Computed properties of In2GeSiO7 (C2/m)

In2GeSiO7 was built from In2GeSiO7 (Cm; itself made from In2Si2O7 by substitution) by rearranging the Si and Ge atoms into a pattern of space group C2/m.

Method
We optimised the atoms and lattice with plane-wave r2SCAN in VASP, keeping the symmetry. We then ran the hybrid PBE0@PBE (GPAW) on the result. For comparison we relaxed it with PBE (VASP) and the machine-learned potential MACE-MPA-0.

Computing times, on virtual CPUs of a shared server
Method | k-points | One run
r2SCAN (VASP) | 3×3×3 | not given
r2SCAN (GPAW) | 3×3×3 | 24 min on 8 CPUs
PBE (VASP) | 3×3×3 | not given
MS2 (GPAW) | 3×3×3 | 25 min on 8 CPUs
PBE0@PBE (GPAW) | 2×2×2 | 5.3 min on 6 CPUs
MACE-MPA-0 | n/a | under 1 s on 1 CPU
One run is the wall time to compute the 22-atom cell from scratch, at fixed geometry with those k-points, plus any analysis of its bands, orbitals and charges, which differs between methods.

Structure
Monoclinic, C2/m (No. 12), with a = 10.492 Å, b = 8.756 Å, c = 6.655 Å, β = 115.9°
O 8j (0.3967, 0.332, 0.137), 8j (0.1138, 0.347, 0.380), 4i (0.2266, 0, 0.248), 4i (0.6308, 0, 0.014), 4i (0.1461, 0, 0.558)
Si 4i (0.2900, 0, 0.517)
Ge 4i (0.8000, 0, 0.029)
In 4g (0, 0.310, 0), 4h (0, 0.197, 1/2)

In has 6 O at 2.10 to 2.30 Å; Si has 4 O at 1.61 to 1.65 Å; Ge has 4 O at 1.73 to 1.75 Å.

Stability
At 0 K, MACE-MPA-0 finds no imaginary vibration at the zone centre.

Properties
Property | r2SCAN | PBE0@PBE | PBE | MACE-MPA-0
Band gap (eV) | 3.10 | 4.97 | 2.20 | n/a
Formation energy (eV/atom) | −2.198 | n/a | −1.931 | −2.097
Volume per atom (Å³) | 12.50 | n/a | 12.91 | 12.95
Bulk modulus (GPa) | n/a | n/a | n/a | 127
Harmonic-mean electron mass (m_e) | 0.319 | n/a | 0.287 | n/a

In r2SCAN the gap is nearly direct in this ordered cell; the valence edge is mainly O p; the conduction edge is mainly In s and O s.